Relaxed structures: Nb8Fe

Films of Nb8Fe with (010) faces were cut to different thicknesses. Each has the bulk's composition, and bare surfaces. The in-plane lattice was held at the bulk's, and all atoms relaxed.

The (010) surface of Nb8Fe (Fmmm), 4.8 Å film, relaxed in r2SCAN:
9
Lattice="7.2391 -0.0081 0 -1.4411 4.3426 0 0 0 16.1641" pbc="T T F"
Nb 0 0 6.561
Nb 4.649 1.543 6.627
Nb 1.149 2.792 6.627
Nb 2.11 0.7 8.082
Fe -0.721 2.171 8.082
Nb 3.688 3.634 8.082
Nb 4.649 1.543 9.537
Nb 1.149 2.792 9.537
Nb 0 0 9.603

The (010) surface of Nb8Fe (Fmmm), 4.8 Å film, relaxed in PBEsol:
9
Lattice="7.1896 0 0 -1.4265 4.2984 0 0 0 16.1641" pbc="T T F"
Nb 0 0 6.57
Nb 4.614 1.531 6.636
Nb 1.149 2.767 6.636
Nb 2.105 0.699 8.082
Fe -0.713 2.149 8.082
Nb 3.658 3.6 8.082
Nb 4.614 1.531 9.528
Nb 1.149 2.767 9.528
Nb 0 0 9.594

The (010) surface of Nb8Fe (Fmmm), 14.5 Å film, relaxed in r2SCAN:
27
Lattice="7.2391 -0.0081 0 -1.4411 4.3426 0 0 0 25.8537" pbc="T T F"
Nb 0 0 6.367
Nb 4.905 1.628 6.54
Nb 0.893 2.707 6.54
Nb 2.12 0.703 7.986
Nb 3.678 3.631 7.986
Fe -0.721 2.171 8.194
Nb 0 0 9.57
Nb 4.354 1.445 9.623
Nb 1.444 2.89 9.623
Nb 2.11 0.7 11.326
Nb 3.688 3.634 11.326
Nb -0.721 2.171 11.381
Fe 0 0 12.927
Nb 4.373 1.451 12.927
Nb 1.425 2.883 12.927
Nb 2.11 0.7 14.528
Nb -0.721 2.171 14.473
Nb 3.688 3.634 14.528
Nb 4.354 1.445 16.231
Nb 1.444 2.89 16.231
Nb 0 0 16.283
Fe -0.721 2.171 17.659
Nb 2.12 0.703 17.868
Nb 3.678 3.631 17.868
Nb 4.905 1.628 19.313
Nb 0.893 2.707 19.313
Nb 0 0 19.487

The (010) surface of Nb8Fe (Fmmm), 14.5 Å film, relaxed in PBEsol:
27
Lattice="7.1896 0 0 -1.4265 4.2984 0 0 0 25.8537" pbc="T T F"
Nb 0 0 6.435
Nb 4.858 1.612 6.598
Nb 0.905 2.686 6.598
Nb 2.109 0.7 8.036
Nb 3.654 3.598 8.036
Fe -0.713 2.149 8.238
Nb 0 0 9.614
Nb 4.326 1.436 9.655
Nb 1.437 2.863 9.655
Nb 2.104 0.698 11.339
Nb 3.659 3.6 11.339
Nb -0.713 2.149 11.388
Fe 0 0 12.927
Nb 4.348 1.443 12.927
Nb 1.415 2.856 12.927
Nb 2.104 0.698 14.515
Nb -0.713 2.149 14.466
Nb 3.659 3.6 14.515
Nb 0 0 16.24
Nb 4.326 1.436 16.199
Nb 1.437 2.863 16.199
Fe -0.713 2.149 17.615
Nb 2.109 0.7 17.817
Nb 3.654 3.598 17.817
Nb 4.858 1.612 19.256
Nb 0.905 2.686 19.256
Nb 0 0 19.419

The (010) surface of Nb8Fe (Fmmm), 19.4 Å film, relaxed in r2SCAN:
36
Lattice="7.2391 -0.0081 0 -1.4411 4.3426 0 0 0 30.6985" pbc="T T F"
Nb 0 0 6.345
Nb 4.902 1.627 6.522
Nb 0.896 2.708 6.522
Nb 2.119 0.703 7.963
Nb 3.679 3.631 7.963
Fe -0.721 2.171 8.172
Nb 0 0 9.547
Nb 4.351 1.444 9.602
Nb 1.447 2.891 9.602
Nb 2.105 0.699 11.307
Nb -0.721 2.171 11.348
Nb 3.693 3.636 11.307
Fe 0 0 12.895
Nb 4.379 1.453 12.899
Nb 1.419 2.881 12.899
Nb 2.116 0.702 14.504
Nb -0.721 2.171 14.451
Nb 3.682 3.632 14.504
Nb 0 0 16.247
Nb 4.403 1.461 16.194
Nb 1.395 2.873 16.194
Nb 2.14 0.71 17.8
Fe -0.721 2.171 17.803
Nb 3.658 3.624 17.8
Nb 0 0 19.351
Nb 4.413 1.465 19.391
Nb 1.385 2.87 19.391
Nb 2.168 0.719 21.097
Nb 3.63 3.615 21.097
Nb -0.721 2.171 21.152
Fe 0 0 22.527
Nb 4.4 1.46 22.736
Nb 1.398 2.874 22.736
Nb 1.617 0.536 24.176
Nb 4.181 3.798 24.176
Nb -0.721 2.171 24.354

The (010) surface of Nb8Fe (Fmmm), 19.4 Å film, relaxed in PBEsol:
36
Lattice="7.1896 0 0 -1.4265 4.2984 0 0 0 30.6985" pbc="T T F"
Nb 0 0 6.438
Nb 4.857 1.612 6.605
Nb 0.906 2.686 6.605
Nb 2.109 0.7 8.039
Nb 3.654 3.599 8.039
Fe -0.713 2.149 8.242
Nb 0 0 9.615
Nb 4.323 1.435 9.66
Nb 1.44 2.864 9.66
Nb 2.1 0.697 11.345
Nb 3.663 3.602 11.345
Nb -0.713 2.149 11.38
Fe 0 0 12.923
Nb 4.353 1.445 12.923
Nb 1.41 2.854 12.923
Nb 2.109 0.7 14.515
Nb -0.713 2.149 14.474
Nb 3.654 3.599 14.515
Nb 0 0 16.225
Nb 4.367 1.449 16.184
Nb 1.396 2.849 16.184
Nb 2.123 0.705 17.775
Fe -0.713 2.149 17.776
Nb 3.64 3.594 17.775
Nb 0 0 19.319
Nb 4.377 1.452 19.353
Nb 1.386 2.846 19.353
Nb 2.153 0.715 21.039
Nb 3.61 3.584 21.039
Nb -0.713 2.149 21.083
Fe 0 0 22.456
Nb 4.367 1.449 22.66
Nb 1.396 2.849 22.66
Nb 1.619 0.537 24.093
Nb 4.144 3.761 24.093
Nb -0.713 2.149 24.26
